Hexagonal AgAu4Pd from first principles

AgAu4Pd was derived from AgCu4In (P-6m2; itself made from Ni2In by substitution) by replacing Cu by Au, then replacing In by Pd.

Method
Structure relaxed by PBEsol in the program GPAW. Relaxed separately: the machine-learned potential PET-OMat-S and PBE (VASP).

Computing times, on virtual CPUs of a shared server
Method | k-points | One run
PBEsol (GPAW) | 9×9×6 | 92 s on 2 CPUs
PBE (VASP) | 9×9×6 | not given
revTPSS (VASP) | 9×9×6 | not given
PET-OMat-S | n/a | under 1 s on 1 CPU
One run is the wall time to compute the 6-atom cell from scratch, at fixed geometry with those k-points, plus any analysis of its bands, orbitals and charges, which differs between methods.

A machine-learned potential finds that this structure, once disturbed, distorts and gains at least 70 meV per atom. The density of states is a broadened average over interpolated bands, and can be 20% or more from the value at the Fermi level itself.

Structure
data_AgAu4Pd
_symmetry_space_group_name_H-M 'P-6m2'
_symmetry_Int_Tables_number 187
_cell_length_a 4.615
_cell_length_b 4.615
_cell_length_c 5.527
_cell_angle_alpha 90
_cell_angle_beta 90
_cell_angle_gamma 120
loop_
_atom_site_label
_atom_site_fract_x
_atom_site_fract_y
_atom_site_fract_z
Au1 0 0 0.2487
Au2 0.6667 0.3333 0.5
Au3 0.3333 0.6667 0
Ag1 0.3333 0.6667 0.5
Pd1 0.6667 0.3333 0

Properties
Method | Formation energy (eV/atom) | Volume per atom (Å³) | Bulk modulus (GPa) | Density of states at E_F (states/eV per atom)
PBEsol | 0.014 | 16.99 | n/a | 0.34
PET-OMat-S | −0.022 | 17.75 | 127 | n/a
PBE | −0.004 | 17.77 | n/a | 0.34

It has no band gap in PBEsol, and the states at the Fermi level are mainly Au d and Pd d. Local-orbital BLYP in the program SIESTA disagrees on the volume per atom, giving 19.23 Å³.

Stability
At 0 K, PET-OMat-S finds it unstable, with imaginary vibration at the zone centre (down to 54i cm⁻¹).